Relaxed structures: YHBrI

Hydrostatic pressure was applied to YHBrI. The atoms and the lattice relaxed at each pressure.

YHBrI (P63mc), relaxed in vdW-DF-cx (VASP):
{"group": "P6_3mc", "cell": {"a": 3.875, "c": 14.665}, "sites": [["Br", "2b", "1/3", "2/3", 0.3721], ["H", "2b", "1/3", "2/3", 0.0024], ["I", "2b", "1/3", "2/3", 0.6453], ["Y", "2a", 0, 0, 0.4999]]}

YHBrI (P63mc), relaxed in r2SCAN+rVV10 (our DFT code):
{"group": "P6_3mc", "cell": {"a": 3.906, "c": 14.715}, "sites": [["Br", "2b", "1/3", "2/3", 0.3725], ["H", "2b", "1/3", "2/3", 0.002], ["I", "2b", "1/3", "2/3", 0.6454], ["Y", "2a", 0, 0, 0.4999]]}

YHBrI (P63mc), relaxed in SCAN+rVV10 (VASP):
{"group": "P6_3mc", "cell": {"a": 3.907, "c": 14.741}, "sites": [["Br", "2b", "1/3", "2/3", 0.3728], ["H", "2b", "1/3", "2/3", 0.0018], ["I", "2b", "1/3", "2/3", 0.6452], ["Y", "2a", 0, 0, 0.4998]]}

YHBrI (P63mc), relaxed in LDA (SIESTA):
{"group": "P6_3mc", "cell": {"a": 3.83, "c": 14.219}, "sites": [["Br", "2b", "1/3", "2/3", 0.3699], ["H", "2b", "1/3", "2/3", 0.0021], ["I", "2b", "1/3", "2/3", 0.648], ["Y", "2a", 0, 0, 0.4996]]}

YHBrI (P63mc), at 1 GPa, relaxed in HSE06+D3 (VASP):
{"group": "P6_3mc", "cell": {"a": 3.872, "c": 14.553}, "sites": [["Br", "2b", "1/3", "2/3", 0.3719], ["H", "2b", "1/3", "2/3", 0.0022], ["I", "2b", "1/3", "2/3", 0.6458], ["Y", "2a", 0, 0, 0.4998]]}

YHBrI (P63mc), at 1 GPa, relaxed in rVV10 (our DFT code):
{"group": "P6_3mc", "cell": {"a": 3.911, "c": 14.389}, "sites": [["Br", "2b", "1/3", "2/3", 0.3677], ["H", "2b", "1/3", "2/3", 0.0019], ["I", "2b", "1/3", "2/3", 0.6504], ["Y", "2a", 0, 0, 0.4998]]}

YHBrI (P63mc), at 1 GPa, relaxed in r2SCAN+D3(BJ) (our DFT code):
{"group": "P6_3mc", "cell": {"a": 3.881, "c": 14.415}, "sites": [["Br", "2b", "1/3", "2/3", 0.37], ["H", "2b", "1/3", "2/3", 0.002], ["I", "2b", "1/3", "2/3", 0.6479], ["Y", "2a", 0, 0, 0.4998]]}

YHBrI (P63mc), at 1 GPa, relaxed in vdW-DF-cx (VASP):
{"group": "P6_3mc", "cell": {"a": 3.85, "c": 14.29}, "sites": [["Br", "2b", "1/3", "2/3", 0.3688], ["H", "2b", "1/3", "2/3", 0.0024], ["I", "2b", "1/3", "2/3", 0.6487], ["Y", "2a", 0, 0, 0.4998]]}

YHBrI (P63mc), at 1 GPa, relaxed in r2SCAN+rVV10 (our DFT code):
{"group": "P6_3mc", "cell": {"a": 3.881, "c": 14.388}, "sites": [["Br", "2b", "1/3", "2/3", 0.3697], ["H", "2b", "1/3", "2/3", 0.002], ["I", "2b", "1/3", "2/3", 0.6483], ["Y", "2a", 0, 0, 0.4998]]}

YHBrI (P63mc), at 1 GPa, relaxed in SCAN+rVV10 (VASP):
{"group": "P6_3mc", "cell": {"a": 3.882, "c": 14.403}, "sites": [["Br", "2b", "1/3", "2/3", 0.3699], ["H", "2b", "1/3", "2/3", 0.002], ["I", "2b", "1/3", "2/3", 0.6481], ["Y", "2a", 0, 0, 0.4997]]}

YHBrI (P63mc), at 1 GPa, relaxed in LDA (SIESTA):
{"group": "P6_3mc", "cell": {"a": 3.809, "c": 13.957}, "sites": [["Br", "2b", "1/3", "2/3", 0.3676], ["H", "2b", "1/3", "2/3", 0.0022], ["I", "2b", "1/3", "2/3", 0.6504], ["Y", "2a", 0, 0, 0.4996]]}

YHBrI (P63mc), at 2 GPa, relaxed in HSE06+D3 (VASP):
{"group": "P6_3mc", "cell": {"a": 3.848, "c": 14.246}, "sites": [["Br", "2b", "1/3", "2/3", 0.3692], ["H", "2b", "1/3", "2/3", 0.0022], ["I", "2b", "1/3", "2/3", 0.6485], ["Y", "2a", 0, 0, 0.4998]]}

YHBrI (P63mc), at 2 GPa, relaxed in rVV10 (our DFT code):
{"group": "P6_3mc", "cell": {"a": 3.888, "c": 14.192}, "sites": [["Br", "2b", "1/3", "2/3", 0.3661], ["H", "2b", "1/3", "2/3", 0.0019], ["I", "2b", "1/3", "2/3", 0.652], ["Y", "2a", 0, 0, 0.4997]]}

YHBrI (P63mc), at 2 GPa, relaxed in r2SCAN+D3(BJ) (our DFT code):
{"group": "P6_3mc", "cell": {"a": 3.858, "c": 14.187}, "sites": [["Br", "2b", "1/3", "2/3", 0.3681], ["H", "2b", "1/3", "2/3", 0.002], ["I", "2b", "1/3", "2/3", 0.6499], ["Y", "2a", 0, 0, 0.4998]]}

YHBrI (P63mc), at 2 GPa, relaxed in vdW-DF-cx (VASP):
{"group": "P6_3mc", "cell": {"a": 3.828, "c": 14.055}, "sites": [["Br", "2b", "1/3", "2/3", 0.3667], ["H", "2b", "1/3", "2/3", 0.0024], ["I", "2b", "1/3", "2/3", 0.6508], ["Y", "2a", 0, 0, 0.4997]]}

YHBrI (P63mc), at 2 GPa, relaxed in r2SCAN+rVV10 (our DFT code):
{"group": "P6_3mc", "cell": {"a": 3.859, "c": 14.168}, "sites": [["Br", "2b", "1/3", "2/3", 0.3678], ["H", "2b", "1/3", "2/3", 0.002], ["I", "2b", "1/3", "2/3", 0.6502], ["Y", "2a", 0, 0, 0.4997]]}

YHBrI (P63mc), at 2 GPa, relaxed in SCAN+rVV10 (VASP):
{"group": "P6_3mc", "cell": {"a": 3.861, "c": 14.185}, "sites": [["Br", "2b", "1/3", "2/3", 0.368], ["H", "2b", "1/3", "2/3", 0.002], ["I", "2b", "1/3", "2/3", 0.65], ["Y", "2a", 0, 0, 0.4997]]}

YHBrI (P63mc), at 2 GPa, relaxed in LDA (SIESTA):
{"group": "P6_3mc", "cell": {"a": 3.79, "c": 13.779}, "sites": [["Br", "2b", "1/3", "2/3", 0.366], ["H", "2b", "1/3", "2/3", 0.0022], ["I", "2b", "1/3", "2/3", 0.652], ["Y", "2a", 0, 0, 0.4995]]}

YHBrI (P63mc), at 3 GPa, relaxed in HSE06+D3 (VASP):
{"group": "P6_3mc", "cell": {"a": 3.827, "c": 14.034}, "sites": [["Br", "2b", "1/3", "2/3", 0.3674], ["H", "2b", "1/3", "2/3", 0.0022], ["I", "2b", "1/3", "2/3", 0.6503], ["Y", "2a", 0, 0, 0.4997]]}

YHBrI (P63mc), at 3 GPa, relaxed in rVV10 (our DFT code):
{"group": "P6_3mc", "cell": {"a": 3.867, "c": 14.036}, "sites": [["Br", "2b", "1/3", "2/3", 0.3648], ["H", "2b", "1/3", "2/3", 0.0019], ["I", "2b", "1/3", "2/3", 0.6533], ["Y", "2a", 0, 0, 0.4997]]}

YHBrI (P63mc), at 3 GPa, relaxed in r2SCAN+D3(BJ) (our DFT code):
{"group": "P6_3mc", "cell": {"a": 3.838, "c": 14.013}, "sites": [["Br", "2b", "1/3", "2/3", 0.3666], ["H", "2b", "1/3", "2/3", 0.002], ["I", "2b", "1/3", "2/3", 0.6514], ["Y", "2a", 0, 0, 0.4997]]}

YHBrI (P63mc), at 3 GPa, relaxed in vdW-DF-cx (VASP):
{"group": "P6_3mc", "cell": {"a": 3.808, "c": 13.882}, "sites": [["Br", "2b", "1/3", "2/3", 0.3653], ["H", "2b", "1/3", "2/3", 0.0024], ["I", "2b", "1/3", "2/3", 0.6523], ["Y", "2a", 0, 0, 0.4997]]}

YHBrI (P63mc), at 3 GPa, relaxed in r2SCAN+rVV10 (our DFT code):
{"group": "P6_3mc", "cell": {"a": 3.838, "c": 14.0}, "sites": [["Br", "2b", "1/3", "2/3", 0.3664], ["H", "2b", "1/3", "2/3", 0.002], ["I", "2b", "1/3", "2/3", 0.6516], ["Y", "2a", 0, 0, 0.4997]]}

YHBrI (P63mc), at 3 GPa, relaxed in SCAN+rVV10 (VASP):
{"group": "P6_3mc", "cell": {"a": 3.84, "c": 14.012}, "sites": [["Br", "2b", "1/3", "2/3", 0.3666], ["H", "2b", "1/3", "2/3", 0.0019], ["I", "2b", "1/3", "2/3", 0.6515], ["Y", "2a", 0, 0, 0.4997]]}

YHBrI (P63mc), at 3 GPa, relaxed in LDA (SIESTA):
{"group": "P6_3mc", "cell": {"a": 3.772, "c": 13.64}, "sites": [["Br", "2b", "1/3", "2/3", 0.3647], ["H", "2b", "1/3", "2/3", 0.0022], ["I", "2b", "1/3", "2/3", 0.6532], ["Y", "2a", 0, 0, 0.4995]]}
